Relaxed structures: Sn2SSe

In Sn2SSe, one S atom in 8 was replaced by Cl or Br. All runs used one cell of 32 atoms, in which the atoms and the lattice relaxed.

Sn2SSe (Pmn21), relaxed in LDA (CP2K):
{"group": "Pmn2_1", "cell": {"a": 4.014, "b": 11.143, "c": 4.355}, "sites": [["S", "2a", 0, 0.6012, 0.0145], ["Se", "2a", 0, 0.1071, 0.4711], ["Sn", "2a", 0, 0.3713, 0.1225], ["Sn", "2a", 0, 0.8616, 0.392]]}

Cl substituting for S in Sn2SSe (Pmn21), 1 in 8, relaxed in r2SCAN+rVV10 (our DFT code):
32
Lattice="0 0.0077 9.0104 8.0481 0.0039 4.5052 0 11.4541 0.01" pbc="T T T"
Cl 2.012 6.841 2.236
Se 0.012 10.252 2.159
Sn 2.012 3.982 3.004
Sn 2.012 9.945 4.035
Sn 6.023 9.937 4.005
Se 6.025 1.224 4.402
Se 2.012 1.292 4.434
S 4.027 4.611 4.583
S 8.018 4.637 4.553
Sn 7.859 7.201 4.914
Sn 0.039 7.199 5.08
Sn 3.985 7.199 5.08
Sn 8.04 1.525 6.242
Sn 4.037 1.582 6.311
Se 4.028 10.28 6.646
S 2.012 6.866 6.833
S 5.989 6.859 6.801
Sn 6.049 4.25 7.332
Sn 2.012 4.285 7.364
Sn 2.012 9.89 8.508
Sn 6.05 9.94 8.51
Se 2.012 1.198 8.889
Se 6.048 1.228 8.907
S 4.054 4.641 9.058
S 8.045 4.615 9.088
Sn 4.213 7.205 9.419
Sn 4.032 1.529 10.747
Sn 8.035 1.586 10.816
Se 4.012 10.26 11.169
Se 8.044 10.284 11.151
S 6.083 6.863 11.306
Sn 6.023 4.254 11.838

Cl substituting for S in Sn2SSe (Pmn21), 1 in 8, relaxed in rVV10 (our DFT code):
32
Lattice="0 0.009 8.9804 8.3285 0.0045 4.4902 0 11.7528 0.0114" pbc="T T T"
Se 0.012 10.497 2.084
Cl 2.082 7.071 2.288
Sn 2.082 4.17 2.972
Sn 2.082 10.218 4
Sn 6.229 10.207 3.976
Se 2.082 1.326 4.346
Se 6.234 1.26 4.328
S 0.011 4.716 4.618
S 4.153 4.716 4.618
S 8.295 4.741 4.623
Sn 8.134 7.358 4.92
Sn 0.048 7.364 5.087
Sn 4.116 7.364 5.087
Sn 8.321 1.544 6.209
Sn 4.172 1.604 6.258
Se 4.167 10.533 6.565
S 6.186 7.056 6.84
S 2.082 7.065 6.882
Sn 6.261 4.387 7.326
Sn 2.082 4.426 7.379
Sn 2.082 10.17 8.469
Sn 6.264 10.211 8.466
Se 2.082 1.239 8.806
Se 6.258 1.264 8.818
S 4.198 4.745 9.113
Sn 4.359 7.362 9.411
Sn 4.172 1.549 10.699
Sn 8.32 1.609 10.748
Se 4.153 10.506 11.064
Se 8.325 10.538 11.055
S 6.306 7.061 11.33
Sn 6.231 4.391 11.816

Cl substituting for S in Sn2SSe (Pmn21), 1 in 8, relaxed in LDA (CP2K):
32
Lattice="0 0.0161 8.5093 8.0317 0.008 4.2546 0 11.3779 0.0202" pbc="T T T"
Se 0.009 10.165 2.019
Cl 2.008 6.832 2.15
Sn 2.008 4.022 2.724
Sn 2.008 9.879 3.911
Sn 6.004 9.861 3.881
Se 6.013 1.22 4.126
Se 2.008 1.289 4.151
S 0.006 4.567 4.36
S 4.01 4.567 4.36
S 8.001 4.573 4.359
Sn 7.861 7.151 4.535
Sn 0.035 7.167 4.737
Sn 3.981 7.167 4.737
Sn 8.02 1.522 5.97
Sn 4.021 1.592 6.024
Se 4.019 10.2 6.262
S 2.008 6.859 6.512
S 5.967 6.853 6.464
Sn 6.035 4.23 6.846
Sn 2.008 4.256 6.895
Sn 2.008 9.814 8.126
Sn 6.044 9.869 8.135
Se 2.008 1.198 8.365
Se 6.034 1.228 8.381
S 4.047 4.581 8.613
Sn 4.187 7.159 8.79
Sn 4.028 1.53 10.224
Sn 8.027 1.6 10.279
Se 4.007 10.181 10.529
Se 8.028 10.208 10.516
S 6.081 6.861 10.718
Sn 6.012 4.238 11.1

Br substituting for S in Sn2SSe (Pmn21), 1 in 8, relaxed in r2SCAN+rVV10 (our DFT code):
32
Lattice="0 0.004 9.0381 8.0626 0.002 4.519 0 11.4867 0.0053" pbc="T T T"
Se 0.011 10.298 2.161
Br 2.016 6.904 2.26
Sn 2.016 3.936 3.066
Sn 2.016 9.989 4.036
Sn 6.025 9.982 4.015
Se 6.032 1.234 4.423
Se 2.016 1.294 4.476
S 8.022 4.645 4.538
S 4.042 4.61 4.621
Sn 7.819 7.21 4.853
Sn 0.035 7.205 5.108
Sn 3.996 7.205 5.108
Sn 8.056 1.529 6.252
Sn 4.053 1.582 6.345
Se 4.04 10.312 6.67
S 6.009 6.863 6.812
S 2.016 6.884 6.861
Sn 2.016 4.296 7.373
Sn 6.072 4.251 7.35
Sn 2.016 9.921 8.525
Sn 6.069 9.984 8.534
Se 2.016 1.198 8.913
Se 6.062 1.236 8.942
S 4.071 4.647 9.057
S 8.052 4.612 9.14
Sn 4.274 7.212 9.372
Sn 4.038 1.531 10.771
Sn 8.041 1.584 10.864
Se 4.02 10.302 11.199
Se 8.054 10.314 11.189
S 6.085 6.865 11.331
Sn 6.022 4.253 11.869

Br substituting for S in Sn2SSe (Pmn21), 1 in 8, relaxed in rVV10 (our DFT code):
32
Lattice="0 0.0068 9.0389 8.3139 0.0034 4.5194 0 11.7809 0.0086" pbc="T T T"
Se 0.01 10.54 2.098
Br 2.078 7.141 2.33
Sn 2.078 4.115 3.046
Sn 2.078 10.269 4.022
Sn 6.211 10.252 4.002
Se 2.078 1.339 4.401
Se 6.221 1.277 4.359
S 8.268 4.743 4.624
S 0.004 4.712 4.669
S 4.153 4.712 4.669
Sn 8.067 7.36 4.865
Sn 0.034 7.367 5.13
Sn 4.123 7.367 5.13
Sn 8.306 1.546 6.243
Sn 4.173 1.598 6.319
Se 4.163 10.558 6.612
S 2.078 7.083 6.935
S 6.191 7.057 6.882
Sn 2.078 4.437 7.417
Sn 6.265 4.383 7.371
Sn 2.078 10.2 8.519
Sn 6.26 10.256 8.522
Se 2.078 1.249 8.859
Se 6.25 1.281 8.879
S 4.202 4.747 9.143
Sn 4.404 7.363 9.385
Sn 4.165 1.55 10.763
Sn 8.298 1.602 10.839
Se 4.147 10.547 11.137
Se 8.308 10.562 11.132
S 6.28 7.06 11.401
Sn 6.206 4.386 11.89

Br substituting for S in Sn2SSe (Pmn21), 1 in 8, relaxed in LDA (CP2K):
32
Lattice="0 0.0171 8.5309 8.045 0.0086 4.2654 0 11.4208 0.0217" pbc="T T T"
Se 0.009 10.216 2.033
Br 2.011 6.896 2.168
Sn 2.011 3.971 2.8
Sn 2.011 9.933 3.929
Sn 6.01 9.912 3.898
Se 6.02 1.228 4.144
Se 2.011 1.295 4.183
S 8 4.594 4.34
S 4.027 4.58 4.398
Sn 7.833 7.172 4.47
Sn 0.019 7.189 4.764
Sn 4.004 7.189 4.764
Sn 8.03 1.522 5.981
Sn 4.034 1.6 6.053
Se 4.03 10.255 6.285
S 2.011 6.889 6.532
S 6.005 6.864 6.468
Sn 6.055 4.236 6.856
Sn 2.011 4.28 6.908
Sn 2.011 9.862 8.143
Sn 6.058 9.92 8.164
Se 2.011 1.197 8.39
Se 6.048 1.237 8.409
S 4.067 4.602 8.605
S 8.041 4.588 8.663
Sn 4.234 7.181 8.736
Sn 4.038 1.53 10.247
Sn 8.034 1.609 10.318
Se 4.013 10.234 10.564
Se 8.037 10.263 10.55
S 6.062 6.872 10.733
Sn 6.013 4.245 11.121
